Relaxed structures: Y2Pd3ZnSi4

Biaxial strain was applied to Y2Pd3ZnSi4 in the (001) plane. Positive strain is tensile. The atoms and the rest of the lattice relaxed, so that the only stress is the imposed one.

Y2Pd3ZnSi4 (P-4m2), relaxed in r2SCAN+D3(BJ) (our DFT code):
{"group": "P-4m2", "cell": {"a": 4.062, "c": 10.167}, "sites": [["Pd", "1a", 0, 0, 0], ["Pd", "2g", 0, 0.5, 0.6263], ["Si", "1c", 0.5, 0.5, 0.5], ["Si", "1d", 0, 0, 0.5], ["Si", "2g", 0, 0.5, 0.8597], ["Y", "2g", 0, 0.5, 0.2497], ["Zn", "1b", 0.5, 0.5, 0]]}

Y2Pd3ZnSi4 (P-4m2), relaxed in OFR2 (VASP):
{"group": "P-4m2", "cell": {"a": 4.064, "c": 10.184}, "sites": [["Pd", "1a", 0, 0, 0], ["Pd", "2g", 0, 0.5, 0.6266], ["Si", "1c", 0.5, 0.5, 0.5], ["Si", "1d", 0, 0, 0.5], ["Si", "2g", 0, 0.5, 0.8597], ["Y", "2g", 0, 0.5, 0.2493], ["Zn", "1b", 0.5, 0.5, 0]]}

Y2Pd3ZnSi4 (P-4m2), relaxed in HSE06 (our DFT code):
{"group": "P-4m2", "cell": {"a": 4.093, "c": 10.162}, "sites": [["Pd", "1a", 0, 0, 0], ["Pd", "2g", 0, 0.5, 0.6236], ["Si", "1c", 0.5, 0.5, 0.5], ["Si", "1d", 0, 0, 0.5], ["Si", "2g", 0, 0.5, 0.858], ["Y", "2g", 0, 0.5, 0.2518], ["Zn", "1b", 0.5, 0.5, 0]]}

Y2Pd3ZnSi4 (P-4m2), -2% biaxial strain in the (001) plane, relaxed in r2SCAN (our DFT code):
{"group": "P-4m2", "cell": {"a": 4.006, "c": 10.532}, "sites": [["Pd", "1a", 0, 0, 0], ["Pd", "2g", 0, 0.5, 0.6309], ["Si", "1c", 0.5, 0.5, 0.5], ["Si", "1d", 0, 0, 0.5], ["Si", "2g", 0, 0.5, 0.859], ["Y", "2g", 0, 0.5, 0.2454], ["Zn", "1b", 0.5, 0.5, 0]]}

Y2Pd3ZnSi4 (P-4m2), -2% biaxial strain in the (001) plane, relaxed in PBEsol (our DFT code):
{"group": "P-4m2", "cell": {"a": 3.987, "c": 10.443}, "sites": [["Pd", "1a", 0, 0, 0], ["Pd", "2g", 0, 0.5, 0.6314], ["Si", "1c", 0.5, 0.5, 0.5], ["Si", "1d", 0, 0, 0.5], ["Si", "2g", 0, 0.5, 0.8591], ["Y", "2g", 0, 0.5, 0.2453], ["Zn", "1b", 0.5, 0.5, 0]]}

Y2Pd3ZnSi4 (P-4m2), -2% biaxial strain in the (001) plane, relaxed in r2SCAN+D3(BJ) (our DFT code):
{"group": "P-4m2", "cell": {"a": 3.98, "c": 10.501}, "sites": [["Pd", "1a", 0, 0, 0], ["Pd", "2g", 0, 0.5, 0.6318], ["Si", "1c", 0.5, 0.5, 0.5], ["Si", "1d", 0, 0, 0.5], ["Si", "2g", 0, 0.5, 0.8591], ["Y", "2g", 0, 0.5, 0.2451], ["Zn", "1b", 0.5, 0.5, 0]]}

Y2Pd3ZnSi4 (P-4m2), -2% biaxial strain in the (001) plane, relaxed in OFR2 (VASP):
{"group": "P-4m2", "cell": {"a": 3.982, "c": 10.515}, "sites": [["Pd", "1a", 0, 0, 0], ["Pd", "2g", 0, 0.5, 0.6321], ["Si", "1c", 0.5, 0.5, 0.5], ["Si", "1d", 0, 0, 0.5], ["Si", "2g", 0, 0.5, 0.8591], ["Y", "2g", 0, 0.5, 0.2444], ["Zn", "1b", 0.5, 0.5, 0]]}

Y2Pd3ZnSi4 (P-4m2), -2% biaxial strain in the (001) plane, relaxed in HSE06 (our DFT code):
{"group": "P-4m2", "cell": {"a": 4.011, "c": 10.51}, "sites": [["Pd", "1a", 0, 0, 0], ["Pd", "2g", 0, 0.5, 0.6296], ["Si", "1c", 0.5, 0.5, 0.5], ["Si", "1d", 0, 0, 0.5], ["Si", "2g", 0, 0.5, 0.8576], ["Y", "2g", 0, 0.5, 0.2469], ["Zn", "1b", 0.5, 0.5, 0]]}

Y2Pd3ZnSi4 (P-4m2), -1% biaxial strain in the (001) plane, relaxed in r2SCAN (our DFT code):
{"group": "P-4m2", "cell": {"a": 4.047, "c": 10.381}, "sites": [["Pd", "1a", 0, 0, 0], ["Pd", "2g", 0, 0.5, 0.6285], ["Si", "1c", 0.5, 0.5, 0.5], ["Si", "1d", 0, 0, 0.5], ["Si", "2g", 0, 0.5, 0.859], ["Y", "2g", 0, 0.5, 0.2475], ["Zn", "1b", 0.5, 0.5, 0]]}

Y2Pd3ZnSi4 (P-4m2), -1% biaxial strain in the (001) plane, relaxed in PBEsol (our DFT code):
{"group": "P-4m2", "cell": {"a": 4.027, "c": 10.276}, "sites": [["Pd", "1a", 0, 0, 0], ["Pd", "2g", 0, 0.5, 0.6285], ["Si", "1c", 0.5, 0.5, 0.5], ["Si", "1d", 0, 0, 0.5], ["Si", "2g", 0, 0.5, 0.8592], ["Y", "2g", 0, 0.5, 0.2481], ["Zn", "1b", 0.5, 0.5, 0]]}

Y2Pd3ZnSi4 (P-4m2), -1% biaxial strain in the (001) plane, relaxed in r2SCAN+D3(BJ) (our DFT code):
{"group": "P-4m2", "cell": {"a": 4.02, "c": 10.353}, "sites": [["Pd", "1a", 0, 0, 0], ["Pd", "2g", 0, 0.5, 0.6293], ["Si", "1c", 0.5, 0.5, 0.5], ["Si", "1d", 0, 0, 0.5], ["Si", "2g", 0, 0.5, 0.8592], ["Y", "2g", 0, 0.5, 0.2471], ["Zn", "1b", 0.5, 0.5, 0]]}

Y2Pd3ZnSi4 (P-4m2), -1% biaxial strain in the (001) plane, relaxed in OFR2 (VASP):
{"group": "P-4m2", "cell": {"a": 4.022, "c": 10.371}, "sites": [["Pd", "1a", 0, 0, 0], ["Pd", "2g", 0, 0.5, 0.6297], ["Si", "1c", 0.5, 0.5, 0.5], ["Si", "1d", 0, 0, 0.5], ["Si", "2g", 0, 0.5, 0.8592], ["Y", "2g", 0, 0.5, 0.2466], ["Zn", "1b", 0.5, 0.5, 0]]}

Y2Pd3ZnSi4 (P-4m2), -1% biaxial strain in the (001) plane, relaxed in HSE06 (our DFT code):
{"group": "P-4m2", "cell": {"a": 4.052, "c": 10.327}, "sites": [["Pd", "1a", 0, 0, 0], ["Pd", "2g", 0, 0.5, 0.6264], ["Si", "1c", 0.5, 0.5, 0.5], ["Si", "1d", 0, 0, 0.5], ["Si", "2g", 0, 0.5, 0.8575], ["Y", "2g", 0, 0.5, 0.2496], ["Zn", "1b", 0.5, 0.5, 0]]}

Y2Pd3ZnSi4 (P-4m2), +1% biaxial strain in the (001) plane, relaxed in r2SCAN (our DFT code):
{"group": "P-4m2", "cell": {"a": 4.129, "c": 10.076}, "sites": [["Pd", "1a", 0, 0, 0], ["Pd", "2g", 0, 0.5, 0.6235], ["Si", "1c", 0.5, 0.5, 0.5], ["Si", "1d", 0, 0, 0.5], ["Si", "2g", 0, 0.5, 0.8603], ["Y", "2g", 0, 0.5, 0.2516], ["Zn", "1b", 0.5, 0.5, 0]]}

Y2Pd3ZnSi4 (P-4m2), +1% biaxial strain in the (001) plane, relaxed in PBEsol (our DFT code):
{"group": "P-4m2", "cell": {"a": 4.109, "c": 9.982}, "sites": [["Pd", "1a", 0, 0, 0], ["Pd", "2g", 0, 0.5, 0.6236], ["Si", "1c", 0.5, 0.5, 0.5], ["Si", "1d", 0, 0, 0.5], ["Si", "2g", 0, 0.5, 0.8604], ["Y", "2g", 0, 0.5, 0.252], ["Zn", "1b", 0.5, 0.5, 0]]}

Y2Pd3ZnSi4 (P-4m2), +1% biaxial strain in the (001) plane, relaxed in r2SCAN+D3(BJ) (our DFT code):
{"group": "P-4m2", "cell": {"a": 4.101, "c": 10.041}, "sites": [["Pd", "1a", 0, 0, 0], ["Pd", "2g", 0, 0.5, 0.6242], ["Si", "1c", 0.5, 0.5, 0.5], ["Si", "1d", 0, 0, 0.5], ["Si", "2g", 0, 0.5, 0.8604], ["Y", "2g", 0, 0.5, 0.2513], ["Zn", "1b", 0.5, 0.5, 0]]}

Y2Pd3ZnSi4 (P-4m2), +1% biaxial strain in the (001) plane, relaxed in OFR2 (VASP):
{"group": "P-4m2", "cell": {"a": 4.103, "c": 10.053}, "sites": [["Pd", "1a", 0, 0, 0], ["Pd", "2g", 0, 0.5, 0.6244], ["Si", "1c", 0.5, 0.5, 0.5], ["Si", "1d", 0, 0, 0.5], ["Si", "2g", 0, 0.5, 0.8603], ["Y", "2g", 0, 0.5, 0.251], ["Zn", "1b", 0.5, 0.5, 0]]}

Y2Pd3ZnSi4 (P-4m2), +1% biaxial strain in the (001) plane, relaxed in HSE06 (our DFT code):
{"group": "P-4m2", "cell": {"a": 4.134, "c": 10.044}, "sites": [["Pd", "1a", 0, 0, 0], ["Pd", "2g", 0, 0.5, 0.6217], ["Si", "1c", 0.5, 0.5, 0.5], ["Si", "1d", 0, 0, 0.5], ["Si", "2g", 0, 0.5, 0.8587], ["Y", "2g", 0, 0.5, 0.253], ["Zn", "1b", 0.5, 0.5, 0]]}

Y2Pd3ZnSi4 (P-4m2), +2% biaxial strain in the (001) plane, relaxed in r2SCAN (our DFT code):
{"group": "P-4m2", "cell": {"a": 4.17, "c": 9.966}, "sites": [["Pd", "1a", 0, 0, 0], ["Pd", "2g", 0, 0.5, 0.6217], ["Si", "1c", 0.5, 0.5, 0.5], ["Si", "1d", 0, 0, 0.5], ["Si", "2g", 0, 0.5, 0.861], ["Y", "2g", 0, 0.5, 0.2527], ["Zn", "1b", 0.5, 0.5, 0]]}

Y2Pd3ZnSi4 (P-4m2), +2% biaxial strain in the (001) plane, relaxed in PBEsol (our DFT code):
{"group": "P-4m2", "cell": {"a": 4.149, "c": 9.872}, "sites": [["Pd", "1a", 0, 0, 0], ["Pd", "2g", 0, 0.5, 0.6218], ["Si", "1c", 0.5, 0.5, 0.5], ["Si", "1d", 0, 0, 0.5], ["Si", "2g", 0, 0.5, 0.8611], ["Y", "2g", 0, 0.5, 0.2531], ["Zn", "1b", 0.5, 0.5, 0]]}

Y2Pd3ZnSi4 (P-4m2), +2% biaxial strain in the (001) plane, relaxed in r2SCAN+D3(BJ) (our DFT code):
{"group": "P-4m2", "cell": {"a": 4.142, "c": 9.932}, "sites": [["Pd", "1a", 0, 0, 0], ["Pd", "2g", 0, 0.5, 0.6224], ["Si", "1c", 0.5, 0.5, 0.5], ["Si", "1d", 0, 0, 0.5], ["Si", "2g", 0, 0.5, 0.861], ["Y", "2g", 0, 0.5, 0.2524], ["Zn", "1b", 0.5, 0.5, 0]]}

Y2Pd3ZnSi4 (P-4m2), +2% biaxial strain in the (001) plane, relaxed in OFR2 (VASP):
{"group": "P-4m2", "cell": {"a": 4.144, "c": 9.936}, "sites": [["Pd", "1a", 0, 0, 0], ["Pd", "2g", 0, 0.5, 0.6225], ["Si", "1c", 0.5, 0.5, 0.5], ["Si", "1d", 0, 0, 0.5], ["Si", "2g", 0, 0.5, 0.861], ["Y", "2g", 0, 0.5, 0.2523], ["Zn", "1b", 0.5, 0.5, 0]]}

Y2Pd3ZnSi4 (P-4m2), +2% biaxial strain in the (001) plane, relaxed in HSE06 (our DFT code):
{"group": "P-4m2", "cell": {"a": 4.175, "c": 9.94}, "sites": [["Pd", "1a", 0, 0, 0], ["Pd", "2g", 0, 0.5, 0.6199], ["Si", "1c", 0.5, 0.5, 0.5], ["Si", "1d", 0, 0, 0.5], ["Si", "2g", 0, 0.5, 0.8593], ["Y", "2g", 0, 0.5, 0.2539], ["Zn", "1b", 0.5, 0.5, 0]]}

Y2Pd3ZnSi4 (P-4m2), +2% biaxial strain in the (001) plane, other dimensions held, relaxed in r2SCAN (our DFT code):
{"group": "P-4m2", "cell": {"a": 4.17, "c": 10.205}, "sites": [["Pd", "1a", 0, 0, 0], ["Pd", "2g", 0, 0.5, 0.6228], ["Si", "1c", 0.5, 0.5, 0.5], ["Si", "1d", 0, 0, 0.5], ["Si", "2g", 0, 0.5, 0.8598], ["Y", "2g", 0, 0.5, 0.2517], ["Zn", "1b", 0.5, 0.5, 0]]}

Y2Pd3ZnSi4 (P-4m2), +2% biaxial strain in the (001) plane, other dimensions held, relaxed in PBEsol (our DFT code):
{"group": "P-4m2", "cell": {"a": 4.149, "c": 10.107}, "sites": [["Pd", "1a", 0, 0, 0], ["Pd", "2g", 0, 0.5, 0.6229], ["Si", "1c", 0.5, 0.5, 0.5], ["Si", "1d", 0, 0, 0.5], ["Si", "2g", 0, 0.5, 0.86], ["Y", "2g", 0, 0.5, 0.2522], ["Zn", "1b", 0.5, 0.5, 0]]}

Y2Pd3ZnSi4 (P-4m2), +2% biaxial strain in the (001) plane, other dimensions held, relaxed in r2SCAN+D3(BJ) (our DFT code):
{"group": "P-4m2", "cell": {"a": 4.142, "c": 10.175}, "sites": [["Pd", "1a", 0, 0, 0], ["Pd", "2g", 0, 0.5, 0.6236], ["Si", "1c", 0.5, 0.5, 0.5], ["Si", "1d", 0, 0, 0.5], ["Si", "2g", 0, 0.5, 0.8599], ["Y", "2g", 0, 0.5, 0.2513], ["Zn", "1b", 0.5, 0.5, 0]]}

Y2Pd3ZnSi4 (P-4m2), +2% biaxial strain in the (001) plane, other dimensions held, relaxed in OFR2 (VASP):
{"group": "P-4m2", "cell": {"a": 4.144, "c": 10.191}, "sites": [["Pd", "1a", 0, 0, 0], ["Pd", "2g", 0, 0.5, 0.6238], ["Si", "1c", 0.5, 0.5, 0.5], ["Si", "1d", 0, 0, 0.5], ["Si", "2g", 0, 0.5, 0.8598], ["Y", "2g", 0, 0.5, 0.251], ["Zn", "1b", 0.5, 0.5, 0]]}

Y2Pd3ZnSi4 (P-4m2), +2% biaxial strain in the (001) plane, other dimensions held, relaxed in HSE06 (our DFT code):
{"group": "P-4m2", "cell": {"a": 4.175, "c": 10.164}, "sites": [["Pd", "1a", 0, 0, 0], ["Pd", "2g", 0, 0.5, 0.6208], ["Si", "1c", 0.5, 0.5, 0.5], ["Si", "1d", 0, 0, 0.5], ["Si", "2g", 0, 0.5, 0.8582], ["Y", "2g", 0, 0.5, 0.2533], ["Zn", "1b", 0.5, 0.5, 0]]}
